Relaxed structures: TaNbAsP

Shear strain was applied to TaNbAsP between [100] and [010]. The strain is the decrease of the right angle between them, in hundredths of a radian. Indices refer to the conventional cell of the ordered crystal (Cm). Only the atoms relaxed in the strained cells.

TaNbAsP (Cm), relaxed in r2SCAN (VASP):
{"group": "Cm", "cell": {"a": 12.069, "b": 3.387, "c": 6.79, "beta": 106.33}, "sites": [["As", "2a", 0.1711, 0.5, 0.0843], ["As", "2a", 0.4167, 0.5, 0.4591], ["Nb", "2a", 0.2468, 0, 0.3845], ["Nb", "2a", 0.4996, 0, 0.2453], ["P", "2a", 0.1638, 0.5, 0.5844], ["P", "2a", 0.4179, 0.5, 0.9573], ["Ta", "2a", 0.0006, 0.5, 0.7545], ["Ta", "2a", 0.253, 0, 0.8653]]}

TaNbAsP (Cm), relaxed in PBEsol (VASP):
{"group": "Cm", "cell": {"a": 11.939, "b": 3.37, "c": 6.758, "beta": 106.4}, "sites": [["As", "2a", 0.1717, 0.5, 0.0851], ["As", "2a", 0.417, 0.5, 0.4592], ["Nb", "2a", 0.2465, 0, 0.3844], ["Nb", "2a", 0.4993, 0, 0.2451], ["P", "2a", 0.1637, 0.5, 0.5836], ["P", "2a", 0.4183, 0.5, 0.958], ["Ta", "2a", 0.0004, 0.5, 0.7546], ["Ta", "2a", 0.2527, 0, 0.8647]]}

TaNbAsP (Cm), +1.5% shear strain between [100] and [010], relaxed in r2SCAN (VASP):
8
Lattice="-0.0255 -3.3871 0 6.0477 1.7385 0.01 -1.919 -0.0144 6.5125" pbc="T T T"
As 1.891 -1.666 0.553
Nb 5.559 0.025 1.608
Nb 2.241 0.024 2.509
As 4.136 -1.667 2.998
P 0.842 -1.674 3.809
Ta -1.454 -1.72 4.913
Ta 1.393 0.016 5.641
P 3.195 -1.673 6.243

TaNbAsP (Cm), +1.5% shear strain between [100] and [010], relaxed in PBEsol (VASP):
8
Lattice="-0.0253 -3.3697 0 5.9823 1.7296 0.0003 -1.9086 -0.0143 6.4827" pbc="T T T"
As 1.875 -1.656 0.552
Nb 5.493 0.023 1.589
Nb 2.21 0.024 2.493
As 4.089 -1.659 2.977
P 0.828 -1.663 3.783
Ta -1.449 -1.712 4.892
Ta 1.367 0.016 5.607
P 3.153 -1.665 6.21

TaNbAsP (Cm), +3% shear strain between [100] and [010], relaxed in r2SCAN (VASP):
8
Lattice="-0.0511 -3.3871 -0.0001 6.0605 1.7836 0.01 -1.919 -0.0288 6.5125" pbc="T T T"
As 1.878 -1.639 0.553
Nb 5.558 0.051 1.607
Nb 2.242 0.048 2.509
As 4.123 -1.641 2.999
P 0.83 -1.654 3.809
Ta -1.467 -1.745 4.913
Ta 1.394 0.032 5.641
P 3.182 -1.653 6.243

TaNbAsP (Cm), +3% shear strain between [100] and [010], relaxed in PBEsol (VASP):
8
Lattice="-0.0505 -3.3697 0 5.9949 1.7744 0.0003 -1.9086 -0.0286 6.4827" pbc="T T T"
As 1.862 -1.628 0.552
Nb 5.493 0.05 1.589
Nb 2.21 0.048 2.492
As 4.076 -1.634 2.977
P 0.815 -1.643 3.783
Ta -1.461 -1.737 4.892
Ta 1.367 0.032 5.606
P 3.14 -1.647 6.211

TaNbAsP (Cm), +4.5% shear strain between [100] and [010], relaxed in r2SCAN (VASP):
8
Lattice="-0.0766 -3.3871 -0.0001 6.0732 1.8286 0.01 -1.919 -0.0432 6.5125" pbc="T T T"
As 1.865 -1.612 0.553
Nb 5.559 0.079 1.607
Nb 2.242 0.071 2.508
As 4.11 -1.615 2.999
P 0.816 -1.636 3.809
Ta -1.479 -1.769 4.914
Ta 1.393 0.047 5.64
P 3.169 -1.634 6.243

TaNbAsP (Cm), +4.5% shear strain between [100] and [010], relaxed in PBEsol (VASP):
8
Lattice="-0.0758 -3.3697 0 6.0075 1.8192 0.0003 -1.9086 -0.043 6.4827" pbc="T T T"
As 1.849 -1.6 0.552
Nb 5.493 0.077 1.589
Nb 2.211 0.071 2.491
As 4.063 -1.61 2.978
P 0.802 -1.623 3.783
Ta -1.474 -1.762 4.892
Ta 1.367 0.047 5.606
P 3.127 -1.629 6.211
